Zn2Ta3O8 (C2/m)

This crystal was derived from Mg2V3O8 (C2/m) by replacing V by Ta, then replacing Mg by Zn.

How was it computed?
VASP relaxed the cell in r2SCAN, with PBE PAW potentials (O, Zn, Ta_pv), a 520 eV cutoff, Gaussian smearing of 0.1 eV. That geometry also served for the hybrid HSE06 (VASP). A copy was also relaxed with the machine-learned potential MACE-MPA-0.

Computing times, on virtual CPUs of a shared Intel Xeon server
Method | k-points | One run
r2SCAN (VASP) | 6×6×7 | not given
r2SCAN (GPAW) | 6×6×7 | 19 min on 8 CPUs
MS-PBEl (VASP) | 6×6×7 | not given
HSE06 (VASP) | 6×6×6 | not given
MACE-MPA-0 | n/a | under 1 s on 1 CPU
One run is the wall time to compute the 13-atom cell from scratch, at fixed geometry with those k-points, plus any analysis of its bands, orbitals and charges, which differs between methods. HSE06 (VASP) takes its exact exchange from every second k-point along each axis.

A machine-learned potential finds that this structure, once disturbed, distorts and gains at least 48 meV per atom. HSE06 tends to make a metal's bands too wide and its moments too large, so a GGA is often nearer to measurement. The density of states is a broadened average over interpolated bands, and can be 20% or more from the value at the Fermi level itself.

Where are the atoms?
{"space_group": "C2/m (No. 12)", "abc_angstrom": [10.338, 5.87, 5.298], "angles": [90, 102.78, 90], "sites": [["O", "4i", 0.1009, 0, 0.3605], ["O", "4i", 0.6203, 0, 0.3657], ["O", "8j", 0.3811, 0.2679, 0.1338], ["Zn", "4i", 0.7132, 0, 0.0918], ["Ta", "2a", 0, 0, 0], ["Ta", "4h", 0, 0.2811, 0.5]]}

What does the calculation predict?
Formation energy (eV/atom): r2SCAN gives −2.358, MACE-MPA-0 gives −2.272
Volume per atom (Å³): r2SCAN gives 12.06, MACE-MPA-0 gives 12.48
Bulk modulus (GPa): MACE-MPA-0 gives 108
Density of states within 0.4 eV of E_F (states/eV per atom): r2SCAN gives 0.29, HSE06 gives 0.22

It has no band gap in r2SCAN, and the states at the Fermi level are mainly Ta d. It has none in HSE06 either.

What is known of its stability?
At 0 K, MACE-MPA-0 finds no imaginary vibration in a supercell of 26 atoms.